Relaxed structures: Zr2O

In Zr2O, every O atom was replaced by C or N. Each began in the structure of Zr2O, and the atoms and the lattice relaxed within its symmetry.

Zr2O (P-31m), relaxed in r2SCAN+D3(BJ):
{"group": "P-31m", "cell": {"a": 5.606, "c": 5.189}, "sites": [["O", "1a", 0, 0, 0], ["O", "2d", "1/3", "2/3", 0.5], ["Zr", "6k", 0, 0.3331, 0.2467]]}

Zr2C (P-31m), relaxed in r2SCAN:
{"group": "P-31m", "cell": {"a": 5.74, "c": 5.37}, "sites": [["C", "1a", 0, 0, 0], ["C", "2d", "1/3", "2/3", 0.5], ["Zr", "6k", 0, 0.3321, 0.2574]]}

Zr2C (P-31m), relaxed in PBEsol:
{"group": "P-31m", "cell": {"a": 5.68, "c": 5.322}, "sites": [["C", "1a", 0, 0, 0], ["C", "2d", "1/3", "2/3", 0.5], ["Zr", "6k", 0, 0.3322, 0.2571]]}

Zr2C (P-31m), relaxed in r2SCAN+D3(BJ):
{"group": "P-31m", "cell": {"a": 5.718, "c": 5.347}, "sites": [["C", "1a", 0, 0, 0], ["C", "2d", "1/3", "2/3", 0.5], ["Zr", "6k", 0, 0.3322, 0.2569]]}

Zr2N (P-31m), relaxed in r2SCAN:
{"group": "P-31m", "cell": {"a": 5.654, "c": 5.204}, "sites": [["N", "1a", 0, 0, 0], ["N", "2d", "1/3", "2/3", 0.5], ["Zr", "6k", 0, 0.3317, 0.2555]]}

Zr2N (P-31m), relaxed in PBEsol:
{"group": "P-31m", "cell": {"a": 5.599, "c": 5.156}, "sites": [["N", "1a", 0, 0, 0], ["N", "2d", "1/3", "2/3", 0.5], ["Zr", "6k", 0, 0.332, 0.2551]]}

Zr2N (P-31m), relaxed in r2SCAN+D3(BJ):
{"group": "P-31m", "cell": {"a": 5.632, "c": 5.182}, "sites": [["N", "1a", 0, 0, 0], ["N", "2d", "1/3", "2/3", 0.5], ["Zr", "6k", 0, 0.3318, 0.255]]}

Zr2N (P-31m), held on the lattice of Zr2O, relaxed in r2SCAN:
{"group": "P-31m", "cell": {"a": 5.629, "c": 5.21}, "sites": [["N", "1a", 0, 0, 0], ["N", "2d", "1/3", "2/3", 0.5], ["Zr", "6k", 0, 0.3317, 0.2553]]}

Zr2N (P-31m), held on the lattice of Zr2O, relaxed in PBEsol:
{"group": "P-31m", "cell": {"a": 5.573, "c": 5.172}, "sites": [["N", "1a", 0, 0, 0], ["N", "2d", "1/3", "2/3", 0.5], ["Zr", "6k", 0, 0.332, 0.2549]]}

Zr2N (P-31m), held on the lattice of Zr2O, relaxed in r2SCAN+D3(BJ):
{"group": "P-31m", "cell": {"a": 5.606, "c": 5.189}, "sites": [["N", "1a", 0, 0, 0], ["N", "2d", "1/3", "2/3", 0.5], ["Zr", "6k", 0, 0.3318, 0.2548]]}
